Relaxed structures: MnCu3

A uniaxial stress strained MnCu3 along [010]. Positive strain is tensile. The atoms and the rest of the lattice relaxed, so that the only stress is the imposed one.

MnCu3 (Cmmm), -1.5% uniaxial strain along [010], spin-polarized, not the ground state, relaxed in PBEsol (GPAW):
{"group": "Cmmm", "cell": {"a": 5.201, "b": 7.044, "c": 2.6}, "sites": [["Cu", "2b", 0, 0.5, 0], ["Cu", "4f", 0.25, 0.25, 0.5], ["Mn", "2a", 0, 0, 0]]}

MnCu3 (Cmmm), -0.75% uniaxial strain along [010], spin-polarized, not the ground state, relaxed in PBEsol (GPAW):
{"group": "Cmmm", "cell": {"a": 5.184, "b": 7.098, "c": 2.591}, "sites": [["Cu", "2b", 0, 0.5, 0], ["Cu", "4f", 0.25, 0.25, 0.5], ["Mn", "2a", 0, 0, 0]]}

MnCu3 (Cmmm), +0.75% uniaxial strain along [010], spin-polarized, not the ground state, relaxed in PBEsol (GPAW):
{"group": "Cmmm", "cell": {"a": 5.148, "b": 7.205, "c": 2.578}, "sites": [["Cu", "2b", 0, 0.5, 0], ["Cu", "4f", 0.25, 0.25, 0.5], ["Mn", "2a", 0, 0, 0]]}

MnCu3 (Cmmm), +1.5% uniaxial strain along [010], spin-polarized, not the ground state, relaxed in PBEsol (GPAW):
{"group": "Cmmm", "cell": {"a": 5.131, "b": 7.259, "c": 2.571}, "sites": [["Cu", "2b", 0, 0.5, 0], ["Cu", "4f", 0.25, 0.25, 0.5], ["Mn", "2a", 0, 0, 0]]}

MnCu3 (Cmmm), +1.5% uniaxial strain along [010], other dimensions held, spin-polarized, not the ground state, relaxed in PBEsol (GPAW):
{"group": "Cmmm", "cell": {"a": 5.165, "b": 7.259, "c": 2.585}, "sites": [["Cu", "2b", 0, 0.5, 0], ["Cu", "4f", 0.25, 0.25, 0.5], ["Mn", "2a", 0, 0, 0]]}
